Relaxed structures: Cd5HgS3TeSe2

Biaxial strain was applied to Cd5HgS3TeSe2 in the (001) plane. Positive strain is tensile. Indices refer to the conventional cell of the ordered crystal (Cm). The atoms and the rest of the lattice relaxed, so that the only stress is the imposed one.

Cd5HgS3TeSe2 (Cm), relaxed in HSE06 (VASP):
{"group": "Cm", "cell": {"a": 15.924, "b": 4.316, "c": 10.256, "beta": 105.51}, "sites": [["Cd", "2a", 0.1068, 0, 0.2357], ["Cd", "2a", 0.2275, 0.5, 0.9231], ["Cd", "2a", 0.2777, 0.5, 0.5531], ["Cd", "2a", 0.3928, 0, 0.2977], ["Cd", "2a", 0.4407, 0, 0.8864], ["Hg", "2a", 0.0563, 0, 0.6033], ["S", "2a", 0.1844, 0, 0.49], ["S", "2a", 0.3512, 0.5, 0.8097], ["S", "2a", 0.4029, 0.5, 0.4365], ["Se", "2a", 0.0101, 0.5, 0.1562], ["Se", "2a", 0.0677, 0.5, 0.7579], ["Te", "2a", 0.2359, 0, 0.0965]]}

Cd5HgS3TeSe2 (Cm), -0.8% biaxial strain in the (001) plane, relaxed in HSE06 (VASP):
{"group": "Cm", "cell": {"a": 15.797, "b": 4.281, "c": 10.343, "beta": 105.37}, "sites": [["Cd", "2a", 0.107, 0, 0.2362], ["Cd", "2a", 0.2276, 0.5, 0.9235], ["Cd", "2a", 0.278, 0.5, 0.5539], ["Cd", "2a", 0.3927, 0, 0.2979], ["Cd", "2a", 0.441, 0, 0.8873], ["Hg", "2a", 0.0565, 0, 0.6036], ["S", "2a", 0.1838, 0, 0.4884], ["S", "2a", 0.3508, 0.5, 0.8083], ["S", "2a", 0.4032, 0.5, 0.4369], ["Se", "2a", 0.0093, 0.5, 0.1547], ["Se", "2a", 0.0679, 0.5, 0.7584], ["Te", "2a", 0.2361, 0, 0.0969]]}

Cd5HgS3TeSe2 (Cm), -0.8% biaxial strain in the (001) plane, relaxed in PBEsol (VASP):
{"group": "Cm", "cell": {"a": 15.648, "b": 4.243, "c": 10.25, "beta": 105.49}, "sites": [["Cd", "2a", 0.1069, 0, 0.2366], ["Cd", "2a", 0.2286, 0.5, 0.9228], ["Cd", "2a", 0.278, 0.5, 0.5537], ["Cd", "2a", 0.3918, 0, 0.2982], ["Cd", "2a", 0.4413, 0, 0.8881], ["Hg", "2a", 0.0568, 0, 0.603], ["S", "2a", 0.1842, 0, 0.4885], ["S", "2a", 0.3515, 0.5, 0.8079], ["S", "2a", 0.4027, 0.5, 0.4366], ["Se", "2a", 0.0087, 0.5, 0.1554], ["Se", "2a", 0.0681, 0.5, 0.7592], ["Te", "2a", 0.2354, 0, 0.0961]]}

Cd5HgS3TeSe2 (Cm), -0.8% biaxial strain in the (001) plane, relaxed in r2SCAN (VASP):
{"group": "Cm", "cell": {"a": 15.787, "b": 4.282, "c": 10.33, "beta": 105.47}, "sites": [["Cd", "2a", 0.1069, 0, 0.2366], ["Cd", "2a", 0.2279, 0.5, 0.9227], ["Cd", "2a", 0.2783, 0.5, 0.5542], ["Cd", "2a", 0.3921, 0, 0.2979], ["Cd", "2a", 0.4413, 0, 0.8881], ["Hg", "2a", 0.0568, 0, 0.6029], ["S", "2a", 0.1846, 0, 0.4886], ["S", "2a", 0.3514, 0.5, 0.8085], ["S", "2a", 0.4026, 0.5, 0.4363], ["Se", "2a", 0.009, 0.5, 0.1555], ["Se", "2a", 0.0677, 0.5, 0.7586], ["Te", "2a", 0.2354, 0, 0.096]]}

Cd5HgS3TeSe2 (Cm), -1.6% biaxial strain in the (001) plane, relaxed in HSE06 (VASP):
{"group": "Cm", "cell": {"a": 15.669, "b": 4.246, "c": 10.429, "beta": 105.24}, "sites": [["Cd", "2a", 0.1072, 0, 0.2368], ["Cd", "2a", 0.2277, 0.5, 0.9238], ["Cd", "2a", 0.2784, 0.5, 0.5549], ["Cd", "2a", 0.3925, 0, 0.2979], ["Cd", "2a", 0.4415, 0, 0.8884], ["Hg", "2a", 0.0568, 0, 0.6038], ["S", "2a", 0.1833, 0, 0.4869], ["S", "2a", 0.3504, 0.5, 0.8071], ["S", "2a", 0.4035, 0.5, 0.4373], ["Se", "2a", 0.0084, 0.5, 0.1534], ["Se", "2a", 0.0681, 0.5, 0.7587], ["Te", "2a", 0.2362, 0, 0.097]]}

Cd5HgS3TeSe2 (Cm), -1.6% biaxial strain in the (001) plane, relaxed in PBEsol (VASP):
{"group": "Cm", "cell": {"a": 15.522, "b": 4.208, "c": 10.34, "beta": 105.36}, "sites": [["Cd", "2a", 0.1072, 0, 0.2372], ["Cd", "2a", 0.2286, 0.5, 0.923], ["Cd", "2a", 0.2784, 0.5, 0.5547], ["Cd", "2a", 0.3917, 0, 0.2982], ["Cd", "2a", 0.4417, 0, 0.8893], ["Hg", "2a", 0.0571, 0, 0.6033], ["S", "2a", 0.1837, 0, 0.4868], ["S", "2a", 0.351, 0.5, 0.8066], ["S", "2a", 0.403, 0.5, 0.437], ["Se", "2a", 0.0078, 0.5, 0.154], ["Se", "2a", 0.0681, 0.5, 0.7596], ["Te", "2a", 0.2355, 0, 0.0962]]}

Cd5HgS3TeSe2 (Cm), -1.6% biaxial strain in the (001) plane, relaxed in r2SCAN (VASP):
{"group": "Cm", "cell": {"a": 15.66, "b": 4.248, "c": 10.421, "beta": 105.35}, "sites": [["Cd", "2a", 0.107, 0, 0.2372], ["Cd", "2a", 0.2281, 0.5, 0.9231], ["Cd", "2a", 0.2787, 0.5, 0.5552], ["Cd", "2a", 0.3919, 0, 0.298], ["Cd", "2a", 0.4417, 0, 0.8892], ["Hg", "2a", 0.0572, 0, 0.6032], ["S", "2a", 0.1841, 0, 0.4869], ["S", "2a", 0.3509, 0.5, 0.8071], ["S", "2a", 0.403, 0.5, 0.4367], ["Se", "2a", 0.0081, 0.5, 0.1541], ["Se", "2a", 0.0679, 0.5, 0.759], ["Te", "2a", 0.2355, 0, 0.0963]]}

Cd5HgS3TeSe2 (Cm), -2.4% biaxial strain in the (001) plane, relaxed in HSE06 (VASP):
{"group": "Cm", "cell": {"a": 15.542, "b": 4.212, "c": 10.514, "beta": 105.11}, "sites": [["Cd", "2a", 0.1074, 0, 0.2375], ["Cd", "2a", 0.2278, 0.5, 0.9241], ["Cd", "2a", 0.2787, 0.5, 0.5559], ["Cd", "2a", 0.3924, 0, 0.2979], ["Cd", "2a", 0.4418, 0, 0.8894], ["Hg", "2a", 0.057, 0, 0.6039], ["S", "2a", 0.1828, 0, 0.4855], ["S", "2a", 0.3499, 0.5, 0.8059], ["S", "2a", 0.4037, 0.5, 0.4375], ["Se", "2a", 0.0077, 0.5, 0.1521], ["Se", "2a", 0.0683, 0.5, 0.7591], ["Te", "2a", 0.2364, 0, 0.0973]]}

Cd5HgS3TeSe2 (Cm), -2.4% biaxial strain in the (001) plane, relaxed in PBEsol (VASP):
{"group": "Cm", "cell": {"a": 15.396, "b": 4.174, "c": 10.431, "beta": 105.24}, "sites": [["Cd", "2a", 0.1074, 0, 0.238], ["Cd", "2a", 0.2287, 0.5, 0.9234], ["Cd", "2a", 0.279, 0.5, 0.5556], ["Cd", "2a", 0.3916, 0, 0.2981], ["Cd", "2a", 0.4419, 0, 0.8902], ["Hg", "2a", 0.0575, 0, 0.6036], ["S", "2a", 0.1832, 0, 0.4853], ["S", "2a", 0.3504, 0.5, 0.8053], ["S", "2a", 0.4034, 0.5, 0.4372], ["Se", "2a", 0.007, 0.5, 0.1526], ["Se", "2a", 0.0682, 0.5, 0.76], ["Te", "2a", 0.2356, 0, 0.0965]]}

Cd5HgS3TeSe2 (Cm), -2.4% biaxial strain in the (001) plane, relaxed in r2SCAN (VASP):
{"group": "Cm", "cell": {"a": 15.533, "b": 4.213, "c": 10.512, "beta": 105.23}, "sites": [["Cd", "2a", 0.1072, 0, 0.2379], ["Cd", "2a", 0.2282, 0.5, 0.9234], ["Cd", "2a", 0.2792, 0.5, 0.5561], ["Cd", "2a", 0.3917, 0, 0.2979], ["Cd", "2a", 0.4421, 0, 0.8903], ["Hg", "2a", 0.0576, 0, 0.6036], ["S", "2a", 0.1835, 0, 0.4854], ["S", "2a", 0.3504, 0.5, 0.8058], ["S", "2a", 0.4034, 0.5, 0.437], ["Se", "2a", 0.0072, 0.5, 0.1527], ["Se", "2a", 0.068, 0.5, 0.7594], ["Te", "2a", 0.2356, 0, 0.0965]]}

Cd5HgS3TeSe2 (Cm), -2.4% biaxial strain in the (001) plane, other dimensions held, relaxed in HSE06 (VASP):
{"group": "Cm", "cell": {"a": 15.542, "b": 4.212, "c": 10.238, "beta": 105.15}, "sites": [["Cd", "2a", 0.1065, 0, 0.2368], ["Cd", "2a", 0.2284, 0.5, 0.9228], ["Cd", "2a", 0.2779, 0.5, 0.5541], ["Cd", "2a", 0.3918, 0, 0.2983], ["Cd", "2a", 0.4416, 0, 0.8885], ["Hg", "2a", 0.0568, 0, 0.6036], ["S", "2a", 0.1838, 0, 0.4876], ["S", "2a", 0.3515, 0.5, 0.8069], ["S", "2a", 0.4034, 0.5, 0.4374], ["Se", "2a", 0.0082, 0.5, 0.154], ["Se", "2a", 0.0684, 0.5, 0.7593], ["Te", "2a", 0.2357, 0, 0.0967]]}

Cd5HgS3TeSe2 (Cm), -2.4% biaxial strain in the (001) plane, other dimensions held, relaxed in PBEsol (VASP):
{"group": "Cm", "cell": {"a": 15.396, "b": 4.174, "c": 10.141, "beta": 105.26}, "sites": [["Cd", "2a", 0.1062, 0, 0.2376], ["Cd", "2a", 0.2302, 0.5, 0.9218], ["Cd", "2a", 0.2778, 0.5, 0.5541], ["Cd", "2a", 0.39, 0, 0.2981], ["Cd", "2a", 0.4426, 0, 0.8897], ["Hg", "2a", 0.0565, 0, 0.6028], ["S", "2a", 0.1842, 0, 0.488], ["S", "2a", 0.3531, 0.5, 0.8064], ["S", "2a", 0.4026, 0.5, 0.4368], ["Se", "2a", 0.0075, 0.5, 0.1553], ["Se", "2a", 0.069, 0.5, 0.7601], ["Te", "2a", 0.2342, 0, 0.0952]]}

Cd5HgS3TeSe2 (Cm), -2.4% biaxial strain in the (001) plane, other dimensions held, relaxed in r2SCAN (VASP):
{"group": "Cm", "cell": {"a": 15.533, "b": 4.213, "c": 10.222, "beta": 105.25}, "sites": [["Cd", "2a", 0.1062, 0, 0.2374], ["Cd", "2a", 0.2291, 0.5, 0.9219], ["Cd", "2a", 0.2781, 0.5, 0.5545], ["Cd", "2a", 0.3906, 0, 0.2981], ["Cd", "2a", 0.4423, 0, 0.8895], ["Hg", "2a", 0.0569, 0, 0.6027], ["S", "2a", 0.1846, 0, 0.488], ["S", "2a", 0.3526, 0.5, 0.8071], ["S", "2a", 0.4028, 0.5, 0.4368], ["Se", "2a", 0.0079, 0.5, 0.1551], ["Se", "2a", 0.0684, 0.5, 0.7593], ["Te", "2a", 0.2346, 0, 0.0956]]}
